Ta4NiSi (P4/mcc)

The starting structure is that of Ta4CoP (P4/mcc), with Co replaced by Ni, and P replaced by Si.

VASP relaxed the atoms and the lattice in PBE, with PBE PAW potentials (Si, Ni_pv, Ta_pv), a 520 eV cutoff, Gaussian smearing of 0.1 eV and 4×4×5 k-points along the computed cell's own vectors. The spins are collinear and spin–orbit coupling is left out, so no moment has an orbital part. An atom's moment is the part within a sphere round it, so the atoms' moments needn't add up to the cell's.

Computing times, on virtual CPUs of a shared Intel Xeon server
Method | k-points | Work | Runs | Total CPU time
PBE (VASP) | 4×4×5 | 1 cell of 12 atoms, relaxed | 7 | 5.4 h
A total includes any relaxation, mostly from another method's geometry, and further runs for band edges, spin states, other properties or references, whose cells and meshes can differ.

The PBE formation energy is against the pure elements, each relaxed by the same method, and has no fitted corrections. In a test on known compounds, such values lay typically 0.05 eV per atom from measured enthalpies, and over 0.18 in one case of ten. It doesn't show whether the crystal is stable against other compounds.

The crystal is tetragonal (P4/mcc). Its 12-atom cell in fractional coordinates:
a, b, c = 6.24, 6.24, 4.932 Å; α, β, γ = 90°, 90°, 90°
Si 0.5 0.5 0.25
Si 0.5 0.5 0.75
Ni 0 0 0.25
Ni 0 0 0.75
Ta 0.6648 0.1547 0.5
Ta 0.3352 0.8453 0.5
Ta 0.8453 0.6648 0.5
Ta 0.1547 0.3352 0.5
Ta 0.3352 0.1547 0
Ta 0.6648 0.8453 0
Ta 0.1547 0.6648 0
Ta 0.8453 0.3352 0

Spin moments in μB, in the same order of atoms:
PBE: 0.00 0.00 0.00 0.00 0.00 0.00 0.00 0.00 0.00 0.00 0.00 0.00

Property | Method and value
Net spin moment of the 12-atom cell | PBE gives 0.00 μB
Formation energy | PBE gives −0.408 eV/atom
Volume | PBE gives 16.00 Å³ per atom

In PBE the state given has no atom with a moment of 0.1 μB or more, and no gap or one of under 0.1 eV. Its spins started with sizes of 1.5 μB on Ni. The crystal was first relaxed from a start with parallel spins, and two other patterns of signs were then tried at that geometry. Both ended with much the same moments as the first. An order that wasn't tried may lie lower. The relaxation kept the symmetry of the atoms and their starting spins. Any distortions of under 0.02 Å were then averaged out.